Computed properties of BiTaC2 (P63mc)

This crystal was built from SbVC2 (P63mc; itself made from SiC by substitution) by replacing V by Ta, then replacing Sb by Bi.

VASP relaxed the cell in PBE+D3(BJ), with PBE PAW potentials (C, Ta_pv, Bi_d), a 520 eV cutoff, Gaussian smearing of 0.1 eV. A copy was also relaxed with LDA (GPAW).

Computing times, on virtual CPUs of a shared server
Method | k-points | One run
PBE+D3(BJ) (VASP) | 13×13×3 | not given
LDA (GPAW) | 13×13×3 | 1.9 min on 2 CPUs
LAK (VASP) | 13×13×3 | not given
One run is the wall time to compute the 8-atom cell from scratch, at fixed geometry with those k-points, plus any analysis of its bands, orbitals and charges, which differs between methods.

A machine-learned potential finds that this structure, once disturbed, distorts and gains at least 61 meV per atom. The density of states is a broadened average over interpolated bands, and can be 20% or more from the value at the Fermi level itself. The orbitals' densities at the program's own Fermi level add up to more than the PBE+D3(BJ) density of states. Two such values in three are over 10% too low, and some by half. The formation energy's elemental references include diamond-cubic C.

The crystal is hexagonal (P63mc). Its primitive cell in POSCAR format:
BiTaC2
1.0
3.4466 0 0
-1.7233 2.9849 0
0 0 14.1729
C Ta Bi
4 2 2
Direct
0.6667 0.3333 0.7819
0.3333 0.6667 0.2819
0 0 0.466
0 0 0.966
0.6667 0.3333 0.9286
0.3333 0.6667 0.4286
0 0 0.6995
0 0 0.1995

Formation energy (eV/atom): PBE+D3(BJ) gives 0.786
Volume per atom (Å³): PBE+D3(BJ) gives 18.23, LDA gives 17.86
Density of states at E_F (states/eV per atom): PBE+D3(BJ) gives 0.20, LDA gives 0.18

It has no band gap in PBE+D3(BJ), and the states at the Fermi level are mainly C p and Ta d.

In PBE+D3(BJ) it is unstable against its elements.